Trigonal ZrTaV2O6 from first principles

This crystal was modelled from TiTaV2O6 (R3) by replacing Ti by Zr.

r2SCAN: meta-GGA DFT (VASP), gave the structure
PBEsol: plane-wave DFT (VASP), relaxed for itself
MACE-MPA-0: machine-learned potential, relaxed for itself

Computing times, on virtual CPUs of a shared Intel Xeon server
Method | k-points | One run
r2SCAN (VASP) | 8×8×8 | not given
PBEsol (VASP) | 8×8×8 | not given
HSE06 (VASP) | 5×5×5 | not given
MACE-MPA-0 | n/a | under 1 s on 1 CPU
PBEsol+DMFT (w2dynamics) | 8×8×8 | 7.3 min on 8 CPUs
One run is the wall time to compute the 10-atom cell from scratch, at fixed geometry with those k-points, plus any analysis of its bands, orbitals and charges, which differs between methods. DMFT's k-points and times are for primitive cells, which can have fewer atoms, and one run covers its bands and all the iterations of its loop.

r2SCAN tends to overstate a metal's moments. r2SCAN often misses the gap of magnetic compounds like this one. The density of states is a broadened average over interpolated bands, and can be 20% or more from the value at the Fermi level itself. Bulk ZrTaV2O6 was computed with parallel spins. At its relaxed geometry under PBEsol, one antiparallel start ends within 15 meV per magnetic atom, so the true order is left open. That test may not hold for r2SCAN, which finds much larger moments. A review of the runs doubts the density of states from r2SCAN (VASP), as the average over energy may be far from the value at the Fermi level itself, and can even change the other way.

The crystal is trigonal (R3). Its primitive cell in extended XYZ format, in Å:
10
Lattice="2.6146 1.5096 4.8455 -2.6146 1.5096 4.8455 0 -3.0191 4.8455" pbc="T T T"
O -1.729 0.101 6.314
O 0.952 1.447 6.314
O 0.777 -1.548 6.314
O -0.825 -1.377 8.674
O -0.78 1.403 8.674
O 1.606 -0.026 8.674
Zr 0 0 0.01
V 0 0 10.076
V 0 0 2.829
Ta 0 0 7.328

Property | r2SCAN | PBEsol | MACE-MPA-0
Formation energy (eV/atom) | −2.844 | −2.556 | n/a
Spin moment per atom (μB) | 0.50 | 0.38 | n/a
Volume per atom (Å³) | 11.48 | 10.94 | 12.04
Bulk modulus (GPa) | n/a | n/a | 176
Density of states at E_F (states/eV per atom) | 0.22 | 0.43 | n/a

It has no band gap in r2SCAN, and the states at the Fermi level are mainly Ta d, Zr d and V d. Dynamical mean-field theory (PBEsol+DMFT in w2dynamics; U = 5.8 eV and J = 0.64 eV on V d; a static U of 8 eV on O p) describes the paramagnet at 600 K. Such results depend on U and J, and some true Mott insulators stay metals. The paramagnet is a bad metal, in which d electrons of V scatter too strongly to form quasiparticles, so it has no mass enhancement. It has unscreened d moments of up to 2.6 μB.

At 0 K, MACE-MPA-0 finds no imaginary vibration in a supercell of 80 atoms.